Relaxed structures: CuCrGeS4

One point defect at a time was put into CuCrGeS4: Ge-on-S antisite (next to 1 Cr, 1 Cu and 2 Ge); Ge vacancy; S-on-Ge antisite. The perfect cell has 28 atoms. Its lattice was held, and the atoms relaxed.

CuCrGeS4 (C2/m), spin-polarized, relaxed in r2SCAN:
{"group": "C2/m", "cell": {"a": 12.093, "b": 7.083, "c": 6.976, "beta": 125.18}, "sites": [["Cr", "2b", 0, 0.5, 0], ["Cr", "2d", 0, 0.5, 0.5], ["Cu", "4i", 0.1181, 0, 0.3683], ["Ge", "4e", 0.25, 0.25, 0], ["S", "4i", 0.2414, 0.5, 0.2319], ["S", "4i", 0.2415, 0.5, 0.751], ["S", "8j", 0.0083, 0.2663, 0.7583]]}

CuCrGeS4 (started in C2/m), spin-polarized, relaxed in PBEsol (doubtful: it relaxed to a cell whose proportions differ from the given one's by over 8%):
{"group": "Imma", "cell": {"a": 6.842, "b": 7.038, "c": 9.824}, "sites": [["Cr", "4c", 0.25, 0.25, 0.25], ["Cu", "4e", 0, 0.25, 0.6322], ["Ge", "4a", 0, 0, 0], ["S", "8h", 0, 0.0172, 0.2434], ["S", "8i", 0.2451, 0.25, 0.0129]]}

CuCrGeS4 (started in C2/m), spin-polarized, relaxed in r2SCAN+rVV10:
{"group": "Imma", "cell": {"a": 6.944, "b": 7.061, "c": 9.853}, "sites": [["Cr", "4c", 0.25, 0.25, 0.25], ["Cu", "4e", 0, 0.25, 0.632], ["Ge", "4a", 0, 0, 0], ["S", "8h", 0, 0.0159, 0.2419], ["S", "8i", 0.241, 0.25, 0.0085]]}

A neutral Ge-on-S antisite (next to 1 Cr, 1 Cu and 2 Ge) in CuCrGeS4 (C2/m), 28-atom cell, spin-polarized, relaxed in r2SCAN:
28
Lattice="-6.9756 0 0.0029 0 7.0834 0 0.0042 0 -9.884" pbc="T T T"
S -1.673 1.771 -9.881
S -5.315 5.313 -9.803
S -1.677 5.313 -9.801
Cu -3.53 1.771 -8.586
S -0.008 3.673 -7.505
S -0.008 6.952 -7.505
S -3.502 3.682 -7.394
Cr -5.224 5.313 -7.435
Cr -1.768 5.313 -7.42
S -3.502 6.943 -7.394
Cu -6.819 1.771 -6.35
S -5.119 5.313 -5.012
S -1.757 5.313 -5.05
Ge -1.688 1.771 -4.914
Ge -3.472 3.565 -4.932
Ge -3.472 7.06 -4.932
S -5.198 1.771 -4.839
Cu -6.951 5.313 -3.627
S -3.513 0.114 -2.507
Cr -5.24 1.771 -2.456
S -3.513 3.428 -2.507
S -0.03 0.131 -2.4
S -0.03 3.411 -2.4
Cr -1.787 1.771 -2.34
Cu -3.498 5.313 -1.253
S -5.323 1.771 -0.085
Ge -0.015 3.547 -0.006
Ge -0.015 7.078 -0.006

A neutral Ge-on-S antisite (next to 1 Cr, 1 Cu and 2 Ge) in CuCrGeS4 (C2/m), 28-atom cell, spin-polarized, relaxed in PBEsol (doubtful: it relaxed to a cell whose proportions differ from the given one's by over 8%):
28
Lattice="-6.8415 0 0 0 7.0384 0 0 0 -9.8241" pbc="T T T"
S -5.175 5.279 -9.708
S -1.681 5.279 -9.701
Cu -3.475 1.76 -8.516
S -0.011 3.665 -7.453
S -0.011 6.893 -7.453
S -3.431 3.664 -7.362
Cr -5.123 5.279 -7.391
Cr -1.741 5.279 -7.37
S -3.431 6.893 -7.362
Cu -6.688 1.76 -6.341
S -1.689 5.279 -5.069
S -5.061 5.279 -5.021
Ge -3.415 3.538 -4.924
Ge -3.415 7.019 -4.924
S -5.13 1.76 -4.77
Ge -1.569 1.76 -4.766
Cu -6.825 5.279 -3.595
S -3.455 0.113 -2.492
S -3.455 3.406 -2.492
S -0.04 0.154 -2.41
Cr -5.119 1.76 -2.439
S -0.04 3.365 -2.41
Cr -1.794 1.76 -2.3
Cu -3.428 5.279 -1.263
S -5.193 1.76 -0.131
S -1.682 1.76 -0.023
Ge -0.012 3.532 -0.014
Ge -0.012 7.026 -0.014

A neutral Ge-on-S antisite (next to 1 Cr, 1 Cu and 2 Ge) in CuCrGeS4 (C2/m), 28-atom cell, spin-polarized, relaxed in r2SCAN+rVV10:
28
Lattice="-6.9441 0 0 0 7.0609 0 0 0 -9.8533" pbc="T T T"
S -1.675 1.765 -9.851
S -5.292 5.296 -9.775
S -1.679 5.296 -9.772
Cu -3.52 1.765 -8.558
S -0.013 3.66 -7.48
S -0.013 6.932 -7.48
S -3.491 3.667 -7.372
Cr -5.206 5.296 -7.413
Cr -1.764 5.296 -7.397
S -3.491 6.924 -7.372
Cu -6.786 1.765 -6.338
S -5.102 5.296 -4.998
S -1.746 5.296 -5.034
Ge -1.674 1.765 -4.898
Ge -3.456 3.552 -4.918
Ge -3.456 7.039 -4.918
S -5.177 1.765 -4.827
Cu -6.919 5.296 -3.617
S -3.499 0.11 -2.499
Cr -5.218 1.765 -2.451
S -3.499 3.421 -2.499
S -0.031 0.128 -2.395
S -0.031 3.402 -2.395
Cr -1.782 1.765 -2.335
Cu -3.482 5.296 -1.253
S -5.297 1.765 -0.087
Ge -0.016 3.536 -0.007
Ge -0.016 7.055 -0.007

A neutral Ge vacancy in CuCrGeS4 (C2/m), 28-atom cell, spin-polarized, relaxed in r2SCAN:
27
Lattice="-6.9756 0 0.0029 0 7.0834 0 0.0042 0 -9.884" pbc="T T T"
S -5.307 5.307 -9.783
S -1.663 5.303 -9.791
Cu -3.48 1.749 -8.596
S -0.018 3.699 -7.497
S -3.492 6.932 -7.476
S -0.008 7.008 -7.472
Cr -1.807 5.379 -7.363
S -3.497 3.673 -7.349
Cr -5.22 5.345 -7.349
Cu -0.003 1.844 -6.153
S -5.161 5.284 -5.053
S -1.814 5.268 -5.044
Ge -3.486 3.542 -4.941
S -5.158 1.815 -4.837
S -1.811 1.799 -4.828
Cu -6.968 5.239 -3.728
Cr -5.165 1.705 -2.518
Cr -1.751 1.739 -2.532
S -3.475 3.41 -2.532
S -6.963 0.075 -2.409
S -3.48 0.152 -2.405
S -6.953 3.384 -2.384
Cu -3.491 5.334 -1.286
S -5.309 1.78 -0.09
S -1.664 1.776 -0.098
Ge 0 0 0
Ge 0 3.542 0

A neutral Ge vacancy in CuCrGeS4 (C2/m), 28-atom cell, spin-polarized, relaxed in PBEsol (doubtful):
{"group": "P2/m", "cell": {"a": 7.038, "b": 6.842, "c": 9.824, "beta": 90.0}, "sites": [["Cr", "4o", 0.238, 0.2675, 0.2589], ["Cu", "2m", 0.2614, 0, 0.6263], ["Cu", "2n", 0.2547, 0.5, 0.8747], ["Ge", "1a", 0, 0, 0], ["Ge", "1d", 0.5, 0, 0], ["Ge", "1h", 0.5, 0.5, 0.5], ["S", "2m", 0.0139, 0, 0.2465], ["S", "2m", 0.4708, 0, 0.2438], ["S", "2n", 0.0177, 0.5, 0.2351], ["S", "2n", 0.4814, 0.5, 0.2556], ["S", "4o", 0.2519, 0.2557, 0.4832], ["S", "4o", 0.2527, 0.2423, 0.0155]]}

A neutral Ge vacancy in CuCrGeS4 (C2/m), 28-atom cell, spin-polarized, relaxed in r2SCAN+rVV10:
27
Lattice="-6.9441 0 0 0 7.0609 0 0 0 -9.8533" pbc="T T T"
S -5.283 5.291 -9.754
S -1.664 5.286 -9.759
Cu -3.47 1.752 -8.57
S -0.022 3.689 -7.469
S -3.48 6.923 -7.443
S -0.011 6.993 -7.447
S -3.483 3.664 -7.329
Cr -5.198 5.334 -7.325
Cr -1.803 5.369 -7.336
Cu -0.004 1.84 -6.139
S -5.137 5.277 -5.033
S -1.811 5.264 -5.022
Ge -3.472 3.53 -4.927
S -5.133 1.797 -4.831
S -1.807 1.783 -4.821
Cu -6.94 5.221 -3.715
Cr -5.141 1.692 -2.517
Cr -1.746 1.726 -2.528
S -3.461 3.397 -2.524
S -6.933 0.068 -2.406
S -3.464 0.137 -2.411
S -6.922 3.372 -2.384
Cu -3.474 5.309 -1.283
S -5.28 1.774 -0.094
S -1.661 1.77 -0.099
Ge 0 0 0
Ge 0 3.53 0

A neutral S-on-Ge antisite in CuCrGeS4 (C2/m), 28-atom cell, spin-polarized, relaxed in r2SCAN:
28
Lattice="-6.9756 0 0.0029 0 7.0834 0 0.0042 0 -9.884" pbc="T T T"
S -5.293 5.31 -9.798
S -1.674 5.31 -9.8
Cu -3.483 1.775 -8.582
S 0.003 3.669 -7.488
S 0.003 6.974 -7.502
Cr -5.223 5.324 -7.412
Cr -1.746 5.324 -7.414
S -3.485 6.97 -7.351
S -3.485 3.664 -7.328
Cu 0.002 1.779 -6.245
S -5.174 5.312 -5.024
S -1.797 5.312 -5.025
S -3.486 0 -4.941
S -5.174 1.772 -4.856
S -1.797 1.772 -4.857
Ge -3.486 3.542 -4.941
Cu -6.973 5.304 -3.636
S -3.487 3.419 -2.554
S -3.487 0.113 -2.53
Cr -5.225 1.759 -2.467
Cr -1.748 1.759 -2.469
S 0.001 0.11 -2.382
S 0.001 3.415 -2.396
Cu -3.488 5.309 -1.3
S -5.297 1.773 -0.081
S -1.678 1.773 -0.083
Ge 0 0 0
Ge 0 3.542 0

A neutral S-on-Ge antisite in CuCrGeS4 (C2/m), 28-atom cell, spin-polarized, relaxed in PBEsol (doubtful: it relaxed to a cell whose proportions differ from the given one's by over 8%):
{"group": "P2/m", "cell": {"a": 7.038, "b": 6.842, "c": 9.824, "beta": 90.0}, "sites": [["Cr", "4o", 0.2471, 0.2513, 0.25], ["Cu", "2m", 0.2517, 0, 0.632], ["Cu", "2n", 0.2507, 0.5, 0.8671], ["Ge", "1a", 0, 0, 0], ["Ge", "1d", 0.5, 0, 0], ["Ge", "1h", 0.5, 0.5, 0.5], ["S", "1f", 0, 0.5, 0.5], ["S", "2m", 0.0156, 0, 0.2425], ["S", "2m", 0.4795, 0, 0.245], ["S", "2n", 0.0157, 0.5, 0.2576], ["S", "2n", 0.4809, 0.5, 0.2569], ["S", "4o", 0.2465, 0.2554, 0.4879], ["S", "4o", 0.2498, 0.2459, 0.0129]]}

A neutral S-on-Ge antisite in CuCrGeS4 (C2/m), 28-atom cell, spin-polarized, relaxed in r2SCAN+rVV10:
{"group": "P2/m", "cell": {"a": 7.061, "b": 6.944, "c": 9.853, "beta": 90.0}, "sites": [["Cr", "4o", 0.2482, 0.2508, 0.2499], ["Cu", "2m", 0.2512, 0, 0.6322], ["Cu", "2n", 0.2508, 0.5, 0.8681], ["Ge", "1a", 0, 0, 0], ["Ge", "1d", 0.5, 0, 0], ["Ge", "1h", 0.5, 0.5, 0.5], ["S", "1f", 0, 0.5, 0.5], ["S", "2m", 0.015, 0, 0.2412], ["S", "2m", 0.4823, 0, 0.2426], ["S", "2n", 0.0154, 0.5, 0.2561], ["S", "2n", 0.4829, 0.5, 0.2583], ["S", "4o", 0.2499, 0.2574, 0.4916], ["S", "4o", 0.2503, 0.2412, 0.0084]]}
